Relaxed structures: La8SbP3Te4

One point defect at a time was put into La8SbP3Te4: Te vacancy (site 1 of 2); Sb-on-Te antisite (site 2 of 2); La vacancy (next to 2 P, 1 Sb and 3 Te). The perfect cell has 32 atoms. Its lattice was held, and the atoms relaxed.

A neutral Te vacancy (site 1 of 2) in La8SbP3Te4 (R-3m), 32-atom cell, relaxed in r2SCAN:
{"group": "R-3m", "cell": {"a": 8.891, "c": 44.773}, "sites": [["La", "6c", 0, 0, 0.1185], ["La", "6c", 0, 0, 0.3803], ["La", "18h", 0.0111, 0.5055, 0.12], ["La", "18h", 0.0215, 0.5107, 0.6219], ["P", "18h", 0.0007, 0.5004, 0.2504], ["Sb", "6c", 0, 0, 0.2527], ["Te", "3b", 0, 0, 0.5], ["Te", "9d", 0, 0.5, 0.5], ["Te", "9e", 0, 0.5, 0]]}

A neutral Te vacancy (site 1 of 2) in La8SbP3Te4 (R-3m), 32-atom cell, relaxed in PBEsol:
{"group": "R-3m", "cell": {"a": 8.754, "c": 44.081}, "sites": [["La", "6c", 0, 0, 0.1199], ["La", "6c", 0, 0, 0.381], ["La", "18h", 0.011, 0.5055, 0.6202], ["La", "18h", 0.0215, 0.5108, 0.1222], ["P", "18h", 0.0002, 0.5001, 0.2495], ["Sb", "6c", 0, 0, 0.247], ["Te", "3a", 0, 0, 0], ["Te", "9d", 0, 0.5, 0.5], ["Te", "9e", 0, 0.5, 0]]}

A neutral Sb-on-Te antisite (site 2 of 2) in La8SbP3Te4 (R-3m), 32-atom cell, relaxed in r2SCAN:
{"group": "C2/m", "cell": {"a": 15.4, "b": 8.891, "c": 15.782, "beta": 108.98}, "sites": [["La", "4i", 0.1139, 0.5, 0.8619], ["La", "4i", 0.1142, 0, 0.3622], ["La", "4i", 0.1182, 0.5, 0.3609], ["La", "4i", 0.1196, 0, 0.8577], ["La", "8j", 0.1243, 0.2441, 0.6353], ["La", "8j", 0.1262, 0.2606, 0.1384], ["P", "4i", 0.2497, 0, 0.7496], ["P", "8j", 0.0001, 0.2492, 0.7504], ["Sb", "2d", 0, 0.5, 0.5], ["Sb", "4i", 0.2495, 0, 0.2496], ["Te", "2a", 0, 0, 0], ["Te", "2b", 0, 0.5, 0], ["Te", "2c", 0, 0, 0.5], ["Te", "4e", 0.25, 0.25, 0], ["Te", "4f", 0.25, 0.25, 0.5]]}

A neutral Sb-on-Te antisite (site 2 of 2) in La8SbP3Te4 (R-3m), 32-atom cell, relaxed in PBEsol:
{"group": "C2/m", "cell": {"a": 15.163, "b": 8.754, "c": 15.539, "beta": 108.98}, "sites": [["La", "4i", 0.1143, 0.5, 0.8627], ["La", "4i", 0.1145, 0, 0.363], ["La", "4i", 0.1188, 0.5, 0.361], ["La", "4i", 0.1198, 0, 0.8585], ["La", "8j", 0.1245, 0.2432, 0.6351], ["La", "8j", 0.126, 0.2602, 0.1375], ["P", "4i", 0.2498, 0, 0.7497], ["P", "8j", 0, 0.2494, 0.7504], ["Sb", "2d", 0, 0.5, 0.5], ["Sb", "4i", 0.2496, 0, 0.2497], ["Te", "2a", 0, 0, 0], ["Te", "2b", 0, 0.5, 0], ["Te", "2c", 0, 0, 0.5], ["Te", "4e", 0.25, 0.25, 0], ["Te", "4f", 0.25, 0.25, 0.5]]}

A neutral La vacancy (next to 2 P, 1 Sb and 3 Te) in La8SbP3Te4 (R-3m), 32-atom cell, relaxed in r2SCAN:
31
Lattice="-4.4456 -7.7001 0 8.8913 0 0 0 5.1334 14.9243" pbc="T T T"
P 2.212 -3.693 0.095
P 4.304 -0.069 0.095
La 0.05 -5.162 1.536
La 4.392 -5.038 1.61
La 6.559 -1.285 1.61
La 2.204 -1.272 1.709
Te -2.225 -6.365 3.739
Te 2.224 -6.417 3.718
Te -0.046 -2.591 3.739
Te 4.445 -2.566 3.708
La -2.309 -3.8 5.815
La 2.319 -3.805 5.79
La 4.455 -0.106 5.79
La 0.01 -0.006 5.847
P -2.203 -1.291 7.47
P 2.234 -1.29 7.457
P 0.016 2.553 7.47
Sb 4.47 2.553 7.473
La 4.443 -2.565 9.118
La 0.043 -2.484 9.172
La 2.172 1.205 9.172
La 6.788 1.214 9.201
Te 4.479 -0.008 11.181
Te 2.244 3.838 11.177
Te 6.692 3.826 11.181
Te 0.114 -0.066 11.259
La -2.131 -1.266 13.215
La 0.03 2.478 13.215
La 4.435 2.573 13.279
Sb 4.345 -2.509 14.812
P -2.216 1.28 14.896

A neutral La vacancy (next to 2 P, 1 Sb and 3 Te) in La8SbP3Te4 (R-3m), 32-atom cell, relaxed in PBEsol:
31
Lattice="-4.3772 -7.5815 0 8.7544 0 0 0 5.0543 14.6937" pbc="T T T"
P 2.18 -3.644 0.084
P 4.246 -0.067 0.084
La 0.048 -5.082 1.524
La 4.332 -4.958 1.601
La 6.46 -1.272 1.601
La 2.159 -1.247 1.677
Te 4.367 -2.521 3.645
Te -2.188 -6.267 3.677
Te 2.192 -6.32 3.662
Te -0.043 -2.553 3.677
La -2.273 -3.742 5.713
La 2.281 -3.749 5.688
La 4.387 -0.101 5.688
La 0.009 -0.005 5.746
P 2.201 -1.271 7.339
P -2.17 -1.267 7.356
P 0.013 2.513 7.356
Sb 4.407 2.51 7.364
La 4.377 -2.527 8.982
La 0.039 -2.445 9.036
La 2.137 1.189 9.036
La 6.691 1.191 9.081
Te 4.392 -0.019 11.023
Te 2.209 3.779 11.003
Te 6.589 3.787 11.023
Te 0.143 -0.083 11.106
La -2.095 -1.245 13.001
La 0.031 2.436 13.001
La 4.371 2.531 13.066
Sb 4.246 -2.452 14.553
P -2.18 1.259 14.668
